Relaxed structures: Hf2Sn3Se10

Biaxial strain was applied to Hf2Sn3Se10 in the (001) plane. Positive strain is tensile. Indices refer to the conventional cell of the ordered crystal (C2/m). The atoms and the rest of the lattice relaxed, so that the only stress is the imposed one.

Hf2Sn3Se10 (C2/m), relaxed in r2SCAN+D3(BJ) (VASP):
{"group": "C2/m", "cell": {"a": 14.027, "b": 3.786, "c": 14.752, "beta": 92.02}, "sites": [["Hf", "4i", 0.0987, 0.5, 0.799], ["Se", "4i", 0.0332, 0, 0.1849], ["Se", "4i", 0.0643, 0.5, 0.6181], ["Se", "4i", 0.1342, 0.5, 0.9812], ["Se", "4i", 0.166, 0, 0.4165], ["Se", "4i", 0.232, 0, 0.7848], ["Sn", "2a", 0, 0, 0], ["Sn", "4i", 0.1993, 0, 0.6008]]}

Hf2Sn3Se10 (C2/m), relaxed in rev-vdW-DF2 (VASP):
{"group": "C2/m", "cell": {"a": 13.793, "b": 3.795, "c": 14.875, "beta": 93.78}, "sites": [["Hf", "4i", 0.1001, 0.5, 0.8005], ["Se", "4i", 0.0352, 0, 0.1879], ["Se", "4i", 0.0606, 0.5, 0.6195], ["Se", "4i", 0.1402, 0.5, 0.9812], ["Se", "4i", 0.1605, 0, 0.4151], ["Se", "4i", 0.2362, 0, 0.7873], ["Sn", "2a", 0, 0, 0], ["Sn", "4i", 0.2001, 0, 0.6009]]}

Hf2Sn3Se10 (C2/m), -1.5% biaxial strain in the (001) plane, relaxed in r2SCAN+D3(BJ) (VASP):
{"group": "C2/m", "cell": {"a": 13.817, "b": 3.73, "c": 14.892, "beta": 91.88}, "sites": [["Hf", "4i", 0.0989, 0.5, 0.7993], ["Se", "4i", 0.0356, 0, 0.1834], ["Se", "4i", 0.062, 0.5, 0.6198], ["Se", "4i", 0.1366, 0.5, 0.9799], ["Se", "4i", 0.1639, 0, 0.4176], ["Se", "4i", 0.2344, 0, 0.7833], ["Sn", "2a", 0, 0, 0], ["Sn", "4i", 0.199, 0, 0.6006]]}

Hf2Sn3Se10 (C2/m), -1.5% biaxial strain in the (001) plane, relaxed in rev-vdW-DF2 (VASP):
{"group": "C2/m", "cell": {"a": 13.584, "b": 3.739, "c": 15.027, "beta": 93.67}, "sites": [["Hf", "4i", 0.1006, 0.5, 0.801], ["Se", "4i", 0.0375, 0, 0.1867], ["Se", "4i", 0.0587, 0.5, 0.6215], ["Se", "4i", 0.1427, 0.5, 0.9795], ["Se", "4i", 0.1579, 0, 0.4165], ["Se", "4i", 0.239, 0, 0.7857], ["Sn", "2a", 0, 0, 0], ["Sn", "4i", 0.2003, 0, 0.6006]]}

Hf2Sn3Se10 (C2/m), -0.75% biaxial strain in the (001) plane, relaxed in r2SCAN+D3(BJ) (VASP):
{"group": "C2/m", "cell": {"a": 13.922, "b": 3.758, "c": 14.819, "beta": 91.97}, "sites": [["Hf", "4i", 0.0987, 0.5, 0.7991], ["Se", "4i", 0.0345, 0, 0.1842], ["Se", "4i", 0.0631, 0.5, 0.6188], ["Se", "4i", 0.1354, 0.5, 0.9805], ["Se", "4i", 0.165, 0, 0.417], ["Se", "4i", 0.2331, 0, 0.7841], ["Sn", "2a", 0, 0, 0], ["Sn", "4i", 0.1991, 0, 0.6007]]}

Hf2Sn3Se10 (C2/m), -0.75% biaxial strain in the (001) plane, relaxed in rev-vdW-DF2 (VASP):
{"group": "C2/m", "cell": {"a": 13.688, "b": 3.767, "c": 14.948, "beta": 93.75}, "sites": [["Hf", "4i", 0.1002, 0.5, 0.8007], ["Se", "4i", 0.0365, 0, 0.1873], ["Se", "4i", 0.0596, 0.5, 0.6204], ["Se", "4i", 0.1414, 0.5, 0.9804], ["Se", "4i", 0.1593, 0, 0.4157], ["Se", "4i", 0.2375, 0, 0.7866], ["Sn", "2a", 0, 0, 0], ["Sn", "4i", 0.2001, 0, 0.6007]]}

Hf2Sn3Se10 (C2/m), +0.75% biaxial strain in the (001) plane, relaxed in r2SCAN+D3(BJ) (VASP):
{"group": "C2/m", "cell": {"a": 14.133, "b": 3.815, "c": 14.687, "beta": 92.05}, "sites": [["Hf", "4i", 0.0986, 0.5, 0.7989], ["Se", "4i", 0.032, 0, 0.1855], ["Se", "4i", 0.0655, 0.5, 0.6174], ["Se", "4i", 0.1331, 0.5, 0.9818], ["Se", "4i", 0.1671, 0, 0.4161], ["Se", "4i", 0.2307, 0, 0.7854], ["Sn", "2a", 0, 0, 0], ["Sn", "4i", 0.1994, 0, 0.6009]]}

Hf2Sn3Se10 (C2/m), +0.75% biaxial strain in the (001) plane, relaxed in rev-vdW-DF2 (VASP):
{"group": "C2/m", "cell": {"a": 13.895, "b": 3.824, "c": 14.805, "beta": 93.78}, "sites": [["Hf", "4i", 0.1, 0.5, 0.8003], ["Se", "4i", 0.034, 0, 0.1885], ["Se", "4i", 0.0617, 0.5, 0.6187], ["Se", "4i", 0.1389, 0.5, 0.9819], ["Se", "4i", 0.1616, 0, 0.4145], ["Se", "4i", 0.2349, 0, 0.7881], ["Sn", "2a", 0, 0, 0], ["Sn", "4i", 0.2001, 0, 0.6011]]}

Hf2Sn3Se10 (C2/m), +1.5% biaxial strain in the (001) plane, relaxed in r2SCAN+D3(BJ) (VASP):
{"group": "C2/m", "cell": {"a": 14.238, "b": 3.843, "c": 14.621, "beta": 92.08}, "sites": [["Hf", "4i", 0.0987, 0.5, 0.7989], ["Se", "4i", 0.0308, 0, 0.1862], ["Se", "4i", 0.0667, 0.5, 0.6168], ["Se", "4i", 0.132, 0.5, 0.9825], ["Se", "4i", 0.1681, 0, 0.4155], ["Se", "4i", 0.2297, 0, 0.7861], ["Sn", "2a", 0, 0, 0], ["Sn", "4i", 0.1996, 0, 0.601]]}

Hf2Sn3Se10 (C2/m), +1.5% biaxial strain in the (001) plane, relaxed in rev-vdW-DF2 (VASP):
{"group": "C2/m", "cell": {"a": 13.998, "b": 3.852, "c": 14.739, "beta": 93.68}, "sites": [["Hf", "4i", 0.0998, 0.5, 0.8], ["Se", "4i", 0.0329, 0, 0.189], ["Se", "4i", 0.0627, 0.5, 0.6179], ["Se", "4i", 0.1376, 0.5, 0.9825], ["Se", "4i", 0.1629, 0, 0.414], ["Se", "4i", 0.2335, 0, 0.7886], ["Sn", "2a", 0, 0, 0], ["Sn", "4i", 0.2, 0, 0.6012]]}

Hf2Sn3Se10 (C2/m), +1.5% biaxial strain in the (001) plane, other dimensions held, relaxed in r2SCAN+D3(BJ) (VASP):
{"group": "C2/m", "cell": {"a": 14.238, "b": 3.843, "c": 14.753, "beta": 92.08}, "sites": [["Hf", "4i", 0.0984, 0.5, 0.7987], ["Se", "4i", 0.0309, 0, 0.1853], ["Se", "4i", 0.0667, 0.5, 0.6176], ["Se", "4i", 0.1317, 0.5, 0.9813], ["Se", "4i", 0.1683, 0, 0.4163], ["Se", "4i", 0.2292, 0, 0.7851], ["Sn", "2a", 0, 0, 0], ["Sn", "4i", 0.1995, 0, 0.6009]]}

Hf2Sn3Se10 (C2/m), +1.5% biaxial strain in the (001) plane, other dimensions held, relaxed in rev-vdW-DF2 (VASP):
{"group": "C2/m", "cell": {"a": 13.998, "b": 3.852, "c": 14.877, "beta": 93.83}, "sites": [["Hf", "4i", 0.1, 0.5, 0.8002], ["Se", "4i", 0.0325, 0, 0.1882], ["Se", "4i", 0.0631, 0.5, 0.619], ["Se", "4i", 0.1375, 0.5, 0.9815], ["Se", "4i", 0.1628, 0, 0.4148], ["Se", "4i", 0.2335, 0, 0.7877], ["Sn", "2a", 0, 0, 0], ["Sn", "4i", 0.2002, 0, 0.601]]}
